Relaxed structures: Au

One point defect at a time was put into pure Au: Au vacancy; N interstitial; H interstitial. The perfect cell has 27 atoms. Its lattice was held, and the atoms relaxed.

A neutral N interstitial in Au (Fm-3m), 27-atom cell, relaxed in PBEsol (Quantum ESPRESSO):
{"group": "Fm-3m", "cell": {"a": 12.24}, "sites": [["Au", "4a", 0, 0, 0], ["Au", "24e", 0, 0, 0.3216], ["Au", "32f", 0.1668, 0.1668, 0.3332], ["Au", "48h", 0, 0.1665, 0.1665], ["N", "4b", 0, 0, 0.5]]}
